Relaxed structures: CuInS2

The amount of Ag in CuInS2 was varied, by putting it in place of one Cu atom in cells of 32 and 16 atoms. In each cell the atoms and the lattice relaxed.

CuInS2 (P-4m2), relaxed in HSE06 (our DFT code):
{"group": "P-4m2", "cell": {"a": 3.949, "c": 5.523}, "sites": [["Cu", "1a", 0, 0, 0], ["In", "1c", 0.5, 0.5, 0.5], ["S", "2g", 0, 0.5, 0.7714]]}

CuInS2 (P-4m2), relaxed in r2SCANh+SOC (our DFT code):
{"group": "P-4m2", "cell": {"a": 3.93, "c": 5.487}, "sites": [["Cu", "1a", 0, 0, 0], ["In", "1c", 0.5, 0.5, 0.5], ["S", "2g", 0, 0.5, 0.775]]}

CuInS2 (P-4m2), relaxed in LDA (SIESTA):
{"group": "P-4m2", "cell": {"a": 3.889, "c": 5.39}, "sites": [["Cu", "1a", 0, 0, 0], ["In", "1c", 0.5, 0.5, 0.5], ["S", "2g", 0, 0.5, 0.7846]]}

Ag substituting for Cu in CuInS2 (P-4m2), 12.5% Ag, relaxed in HSE06 (our DFT code):
{"group": "I-42m", "cell": {"a": 11.213, "c": 11.142}, "sites": [["Ag", "2a", 0, 0, 0], ["Cu", "2b", 0, 0, 0.5], ["Cu", "4c", 0, 0.5, 0], ["Cu", "8i", 0.2465, 0.2465, 0.5027], ["In", "16j", 0.0002, 0.2519, 0.2525], ["S", "8i", 0.1236, 0.1236, 0.3852], ["S", "8i", 0.1347, 0.1347, 0.8772], ["S", "16j", 0.1234, 0.3746, 0.1138]]}

Ag substituting for Cu in CuInS2 (P-4m2), 12.5% Ag, relaxed in PBEsol (our DFT code):
{"group": "I-42m", "cell": {"a": 11.099, "c": 10.969}, "sites": [["Ag", "2a", 0, 0, 0], ["Cu", "2b", 0, 0, 0.5], ["Cu", "4c", 0, 0.5, 0], ["Cu", "8i", 0.2454, 0.2454, 0.5029], ["In", "16j", 0.0005, 0.2518, 0.2518], ["S", "8i", 0.1231, 0.1231, 0.3903], ["S", "8i", 0.1358, 0.1358, 0.883], ["S", "16j", 0.124, 0.375, 0.1083]]}

Ag substituting for Cu in CuInS2 (P-4m2), 12.5% Ag, relaxed in r2SCAN (our DFT code):
{"group": "I-42m", "cell": {"a": 11.179, "c": 11.057}, "sites": [["Ag", "2a", 0, 0, 0], ["Cu", "2b", 0, 0, 0.5], ["Cu", "4c", 0, 0.5, 0], ["Cu", "8i", 0.2454, 0.2454, 0.5031], ["In", "16j", 0.0005, 0.252, 0.2522], ["S", "8i", 0.1232, 0.1232, 0.3883], ["S", "8i", 0.1362, 0.1362, 0.88], ["S", "16j", 0.1237, 0.3749, 0.1104]]}

Ag substituting for Cu in CuInS2 (P-4m2), 12.5% Ag, relaxed in r2SCAN+D3(BJ) (our DFT code):
{"group": "I-42m", "cell": {"a": 11.123, "c": 10.993}, "sites": [["Ag", "2a", 0, 0, 0], ["Cu", "2b", 0, 0, 0.5], ["Cu", "4c", 0, 0.5, 0], ["Cu", "8i", 0.2453, 0.2453, 0.5035], ["In", "16j", 0.0006, 0.2519, 0.2521], ["S", "8i", 0.1231, 0.1231, 0.3885], ["S", "8i", 0.1363, 0.1363, 0.8805], ["S", "16j", 0.1238, 0.375, 0.1101]]}

Ag substituting for Cu in CuInS2 (P-4m2), 12.5% Ag, relaxed in r2SCANh+SOC (our DFT code):
{"group": "I-42m", "cell": {"a": 11.168, "c": 11.059}, "sites": [["Ag", "2a", 0, 0, 0], ["Cu", "2b", 0, 0, 0.5], ["Cu", "4c", 0, 0.5, 0], ["Cu", "8i", 0.2459, 0.2459, 0.5031], ["In", "16j", 0.0004, 0.252, 0.2524], ["S", "8i", 0.1233, 0.1233, 0.3868], ["S", "8i", 0.1356, 0.1356, 0.8786], ["S", "16j", 0.1235, 0.3747, 0.112]]}

Ag substituting for Cu in CuInS2 (P-4m2), 12.5% Ag, relaxed in LDA (SIESTA):
{"group": "I-42m", "cell": {"a": 11.055, "c": 10.848}, "sites": [["Ag", "2a", 0, 0, 0], ["Cu", "2b", 0, 0, 0.5], ["Cu", "4c", 0, 0.5, 0], ["Cu", "8i", 0.2453, 0.2453, 0.5027], ["In", "16j", 0.0004, 0.252, 0.2518], ["S", "8i", 0.1231, 0.1231, 0.3913], ["S", "8i", 0.1356, 0.1356, 0.8843], ["S", "16j", 0.124, 0.3749, 0.1071]]}

Ag substituting for Cu in CuInS2 (P-4m2), 25% Ag, relaxed in HSE06 (our DFT code) (doubtful):
{"group": "I-4m2", "cell": {"a": 7.965, "c": 11.24}, "sites": [["Ag", "2a", 0, 0, 0], ["Cu", "2b", 0, 0, 0.5], ["Cu", "4f", 0, 0.5, 0.0068], ["In", "8h", 0.2495, 0.2505, 0.75], ["S", "8i", 0, 0.2487, 0.3833], ["S", "8i", 0, 0.2655, 0.8802]]}

Ag substituting for Cu in CuInS2 (P-4m2), 25% Ag, relaxed in PBEsol (our DFT code):
{"group": "I-4m2", "cell": {"a": 7.893, "c": 11.034}, "sites": [["Ag", "2a", 0, 0, 0], ["Cu", "2b", 0, 0, 0.5], ["Cu", "4f", 0, 0.5, 0.0071], ["In", "8h", 0.2498, 0.2502, 0.75], ["S", "8i", 0, 0.2486, 0.3894], ["S", "8i", 0, 0.2669, 0.8851]]}

Ag substituting for Cu in CuInS2 (P-4m2), 25% Ag, relaxed in r2SCAN (our DFT code):
{"group": "I-4m2", "cell": {"a": 7.95, "c": 11.135}, "sites": [["Ag", "2a", 0, 0, 0], ["Cu", "2b", 0, 0, 0.5], ["Cu", "4f", 0, 0.5, 0.0076], ["In", "8h", 0.2496, 0.2504, 0.75], ["S", "8i", 0, 0.2485, 0.3869], ["S", "8i", 0, 0.2675, 0.8828]]}

Ag substituting for Cu in CuInS2 (P-4m2), 25% Ag, relaxed in r2SCAN+D3(BJ) (our DFT code):
{"group": "I-4m2", "cell": {"a": 7.911, "c": 11.067}, "sites": [["Ag", "2a", 0, 0, 0], ["Cu", "2b", 0, 0, 0.5], ["Cu", "4f", 0, 0.5, 0.0084], ["In", "8h", 0.2495, 0.2505, 0.75], ["S", "8i", 0, 0.2483, 0.3871], ["S", "8i", 0, 0.2678, 0.8833]]}

Ag substituting for Cu in CuInS2 (P-4m2), 25% Ag, relaxed in r2SCANh+SOC (our DFT code):
{"group": "I-4m2", "cell": {"a": 7.938, "c": 11.146}, "sites": [["Ag", "2a", 0, 0, 0], ["Cu", "2b", 0, 0, 0.5], ["Cu", "4f", 0, 0.5, 0.0074], ["In", "8h", 0.2495, 0.2505, 0.75], ["S", "8i", 0, 0.2486, 0.3852], ["S", "8i", 0, 0.2669, 0.8817]]}

Ag substituting for Cu in CuInS2 (P-4m2), 25% Ag, relaxed in LDA (SIESTA):
{"group": "I-4m2", "cell": {"a": 7.861, "c": 10.916}, "sites": [["Ag", "2a", 0, 0, 0], ["Cu", "2b", 0, 0, 0.5], ["Cu", "4f", 0, 0.5, 0.0079], ["In", "8h", 0.2496, 0.2504, 0.75], ["S", "8i", 0, 0.2482, 0.3904], ["S", "8i", 0, 0.267, 0.8866]]}
